Relaxed structures: Ge2ZrF8

In Ge2ZrF8, a fraction x of the Ge atoms was replaced by Sn. Every composition used one cell of 11 atoms with 2 of these sites, and the atoms and the lattice relaxed.

Ge2ZrF8 (C2/m), relaxed in rev-vdW-DF2 (Quantum ESPRESSO):
{"group": "C2/m", "cell": {"a": 9.597, "b": 7.365, "c": 5.114, "beta": 106.3}, "sites": [["F", "4i", 0.1042, 0.5, 0.8923], ["F", "4i", 0.1313, 0, 0.7495], ["F", "8j", 0.1257, 0.1958, 0.2271], ["Ge", "4i", 0.1465, 0.5, 0.2777], ["Zr", "2a", 0, 0, 0]]}

Sn2ZrF8 (C2/m), relaxed in rev-vdW-DF2 (Quantum ESPRESSO):
{"group": "C2/m", "cell": {"a": 10.238, "b": 7.655, "c": 5.123, "beta": 107.99}, "sites": [["F", "4i", 0.0887, 0.5, 0.863], ["F", "4i", 0.1288, 0, 0.7717], ["F", "8j", 0.1179, 0.189, 0.2382], ["Sn", "4i", 0.1495, 0.5, 0.3073], ["Zr", "2a", 0, 0, 0]]}
